Relaxed structures: NaIn2GaF6

In NaIn2GaF6, one Ga atom in 4 was replaced by Al or Pb. All runs used one cell of 40 atoms, in which the atoms and the lattice relaxed.

NaIn2GaF6 (Fm-3m), relaxed in r2SCAN+rVV10:
{"group": "Fm-3m", "cell": {"a": 8.337}, "sites": [["F", "24e", 0, 0, 0.272], ["Ga", "4b", 0, 0, 0.5], ["In", "8c", 0.25, 0.25, 0.25], ["Na", "4a", 0, 0, 0]]}

NaIn2GaF6 (Fm-3m), relaxed in HSE06:
{"group": "Fm-3m", "cell": {"a": 8.501}, "sites": [["F", "24e", 0, 0, 0.2754], ["Ga", "4b", 0, 0, 0.5], ["In", "8c", 0.25, 0.25, 0.25], ["Na", "4a", 0, 0, 0]]}

Al substituting for Ga in NaIn2GaF6 (Fm-3m), 1 in 4, relaxed in r2SCAN:
{"group": "Pm-3m", "cell": {"a": 8.373}, "sites": [["Al", "1b", 0.5, 0.5, 0.5], ["F", "6e", 0, 0, 0.2731], ["F", "6f", 0.2818, 0.5, 0.5], ["F", "12h", 0, 0.2276, 0.5], ["Ga", "3d", 0, 0, 0.5], ["In", "8g", 0.251, 0.251, 0.251], ["Na", "1a", 0, 0, 0], ["Na", "3c", 0, 0.5, 0.5]]}

Al substituting for Ga in NaIn2GaF6 (Fm-3m), 1 in 4, relaxed in PBEsol:
{"group": "Pm-3m", "cell": {"a": 8.366}, "sites": [["Al", "1b", 0.5, 0.5, 0.5], ["F", "6e", 0, 0, 0.2723], ["F", "6f", 0.2809, 0.5, 0.5], ["F", "12h", 0, 0.2285, 0.5], ["Ga", "3d", 0, 0, 0.5], ["In", "8g", 0.251, 0.251, 0.251], ["Na", "1a", 0, 0, 0], ["Na", "3c", 0, 0.5, 0.5]]}

Al substituting for Ga in NaIn2GaF6 (Fm-3m), 1 in 4, relaxed in r2SCAN+rVV10:
{"group": "Pm-3m", "cell": {"a": 8.315}, "sites": [["Al", "1b", 0.5, 0.5, 0.5], ["F", "6e", 0, 0, 0.272], ["F", "6f", 0.2806, 0.5, 0.5], ["F", "12h", 0, 0.2288, 0.5], ["Ga", "3d", 0, 0, 0.5], ["In", "8g", 0.2509, 0.2509, 0.2509], ["Na", "1a", 0, 0, 0], ["Na", "3c", 0, 0.5, 0.5]]}

Al substituting for Ga in NaIn2GaF6 (Fm-3m), 1 in 4, relaxed in HSE06:
{"group": "Pm-3m", "cell": {"a": 8.478}, "sites": [["Al", "1b", 0.5, 0.5, 0.5], ["F", "6e", 0, 0, 0.2755], ["F", "6f", 0.2843, 0.5, 0.5], ["F", "12h", 0, 0.2255, 0.5], ["Ga", "3d", 0, 0, 0.5], ["In", "8g", 0.2512, 0.2512, 0.2512], ["Na", "1a", 0, 0, 0], ["Na", "3c", 0, 0.5, 0.5]]}

Pb substituting for Ga in NaIn2GaF6 (Fm-3m), 1 in 4, spin-polarized, relaxed in r2SCAN:
{"group": "R3", "cell": {"a": 12.302, "c": 14.44}, "sites": [["F", "9b", 0.0176, 0.7532, 0.7504], ["F", "9b", 0.0225, 0.2553, 0.7504], ["F", "9b", 0.025, 0.8796, 0.4042], ["F", "9b", 0.0778, 0.9141, 0.8933], ["F", "9b", 0.0827, 0.6812, 0.8987], ["F", "9b", 0.0912, 0.3826, 0.9175], ["F", "9b", 0.1959, 0.4437, 0.2193], ["F", "9b", 0.1961, 0.0908, 0.0866], ["Ga", "9b", 0.0075, 0.507, 0.4981], ["In", "3a", 0, 0, 0.2765], ["In", "3a", 0, 0, 0.7771], ["In", "9b", 0.1333, 0.7997, 0.0964], ["In", "9b", 0.1394, 0.342, 0.6002], ["Na", "3a", 0, 0, 0.0199], ["Na", "9b", 0.0067, 0.502, 0.008], ["Pb", "3a", 0, 0, 0.5293]]}

Pb substituting for Ga in NaIn2GaF6 (Fm-3m), 1 in 4, spin-polarized, relaxed in PBEsol:
{"group": "R3", "cell": {"a": 12.268, "c": 14.331}, "sites": [["F", "9b", 0.0162, 0.2544, 0.7588], ["F", "9b", 0.0203, 0.7624, 0.7465], ["F", "9b", 0.0252, 0.8786, 0.4027], ["F", "9b", 0.0732, 0.6778, 0.8989], ["F", "9b", 0.0733, 0.911, 0.8977], ["F", "9b", 0.1001, 0.3848, 0.9268], ["F", "9b", 0.1833, 0.4449, 0.2128], ["F", "9b", 0.1939, 0.0878, 0.0912], ["Ga", "9b", 0.0088, 0.5086, 0.4999], ["In", "3a", 0, 0, 0.2717], ["In", "3a", 0, 0, 0.7757], ["In", "9b", 0.0003, 0.5305, 0.7562], ["In", "9b", 0.1455, 0.3463, 0.5979], ["Na", "3a", 0, 0, 0.0197], ["Na", "9b", 0.0045, 0.4994, 0.004], ["Pb", "3a", 0, 0, 0.5253]]}

Pb substituting for Ga in NaIn2GaF6 (Fm-3m), 1 in 4, spin-polarized, relaxed in r2SCAN+rVV10:
{"group": "R3", "cell": {"a": 12.185, "c": 14.261}, "sites": [["F", "9b", 0.0173, 0.7563, 0.7497], ["F", "9b", 0.0197, 0.255, 0.7528], ["F", "9b", 0.0237, 0.8788, 0.4034], ["F", "9b", 0.0773, 0.9148, 0.8959], ["F", "9b", 0.08, 0.6798, 0.9005], ["F", "9b", 0.0936, 0.385, 0.921], ["F", "9b", 0.1907, 0.443, 0.217], ["F", "9b", 0.1955, 0.0905, 0.087], ["Ga", "9b", 0.0077, 0.5072, 0.4994], ["In", "3a", 0, 0, 0.2736], ["In", "3a", 0, 0, 0.776], ["In", "9b", 0.001, 0.5309, 0.7596], ["In", "9b", 0.143, 0.3417, 0.5985], ["Na", "3a", 0, 0, 0.0191], ["Na", "9b", 0.0074, 0.5015, 0.0066], ["Pb", "3a", 0, 0, 0.5299]]}

Pb substituting for Ga in NaIn2GaF6 (Fm-3m), 1 in 4, spin-polarized, relaxed in HSE06:
{"group": "R3", "cell": {"a": 12.442, "c": 14.786}, "sites": [["F", "9b", 0.0205, 0.7547, 0.7499], ["F", "9b", 0.0231, 0.2566, 0.7513], ["F", "9b", 0.0281, 0.8799, 0.4062], ["F", "9b", 0.0784, 0.9112, 0.8913], ["F", "9b", 0.083, 0.6812, 0.8944], ["F", "9b", 0.0936, 0.384, 0.9137], ["F", "9b", 0.1952, 0.0904, 0.0873], ["F", "9b", 0.2011, 0.4453, 0.2213], ["Ga", "9b", 0.0067, 0.5062, 0.4965], ["In", "3a", 0, 0, 0.277], ["In", "3a", 0, 0, 0.7775], ["In", "9b", 0.1339, 0.7989, 0.1011], ["In", "9b", 0.1395, 0.3455, 0.6018], ["Na", "3a", 0, 0, 0.021], ["Na", "9b", 0.0035, 0.5023, 0.0093], ["Pb", "3a", 0, 0, 0.5245]]}
